Relaxed structures: TaVC

One point defect at a time was put into TaVC: Ta-on-V antisite; V-on-Ta antisite. The perfect cell has 27 atoms. Its lattice was held, and the atoms relaxed.

TaVC (P3m1), relaxed in r2SCAN (VASP):
{"group": "P3m1", "cell": {"a": 3.013, "c": 4.727}, "sites": [["C", "1a", 0, 0, 0.0155], ["Ta", "1c", "2/3", "1/3", 0.7391], ["V", "1b", "1/3", "2/3", 0.2454]]}

A neutral Ta-on-V antisite in TaVC (P3m1), 27-atom cell, relaxed in r2SCAN (VASP):
{"group": "R3m", "cell": {"a": 9.04, "c": 14.181}, "sites": [["C", "9b", 0.2206, 0.4412, 0.4408], ["C", "9b", 0.2214, 0.1107, 0.1067], ["C", "9b", 0.2222, 0.4444, 0.1053], ["Ta", "3a", 0, 0, 0.6911], ["Ta", "9b", 0.1102, 0.5551, 0.196], ["Ta", "9b", 0.1103, 0.5551, 0.5327], ["Ta", "9b", 0.1105, 0.5553, 0.8654], ["V", "3a", 0, 0, 0.03], ["V", "3a", 0, 0, 0.3619], ["V", "18c", 0.0008, 0.3319, 0.0294]]}

A neutral Ta-on-V antisite in TaVC (P3m1), 27-atom cell, relaxed in PBEsol (GPAW):
{"group": "R3m", "cell": {"a": 9.003, "c": 14.108}, "sites": [["C", "9b", 0.2207, 0.4414, 0.7742], ["C", "9b", 0.2215, 0.1107, 0.4402], ["C", "9b", 0.2222, 0.4444, 0.4388], ["Ta", "3a", 0, 0, 0.0242], ["Ta", "9b", 0.1103, 0.5551, 0.5292], ["Ta", "9b", 0.1103, 0.5552, 0.8658], ["Ta", "9b", 0.1104, 0.5552, 0.1985], ["V", "3a", 0, 0, 0.3634], ["V", "3a", 0, 0, 0.6954], ["V", "18c", 0.0007, 0.3318, 0.3628]]}

A neutral V-on-Ta antisite in TaVC (P3m1), 27-atom cell, relaxed in r2SCAN (VASP):
{"group": "R3m", "cell": {"a": 9.04, "c": 14.181}, "sites": [["C", "9b", 0.1094, 0.2188, 0.5515], ["C", "9b", 0.1103, 0.5551, 0.5507], ["C", "9b", 0.1105, 0.5552, 0.8842], ["Ta", "3a", 0, 0, 0.3094], ["Ta", "3a", 0, 0, 0.9756], ["Ta", "18c", 0.0004, 0.3313, 0.6428], ["V", "3a", 0, 0, 0.6348], ["V", "9b", 0.2215, 0.1107, 0.8062], ["V", "9b", 0.2215, 0.1108, 0.4741], ["V", "9b", 0.2221, 0.1111, 0.1411]]}

A neutral V-on-Ta antisite in TaVC (P3m1), 27-atom cell, relaxed in PBEsol (GPAW):
{"group": "R3m", "cell": {"a": 9.003, "c": 14.108}, "sites": [["C", "9b", 0.1095, 0.219, 0.5515], ["C", "9b", 0.1102, 0.5551, 0.551], ["C", "9b", 0.1105, 0.5552, 0.8843], ["Ta", "3a", 0, 0, 0.3091], ["Ta", "3a", 0, 0, 0.9754], ["Ta", "18c", 0.0004, 0.3313, 0.6426], ["V", "3a", 0, 0, 0.634], ["V", "9b", 0.2216, 0.1108, 0.4742], ["V", "9b", 0.2216, 0.1108, 0.8065], ["V", "9b", 0.2219, 0.111, 0.1413]]}
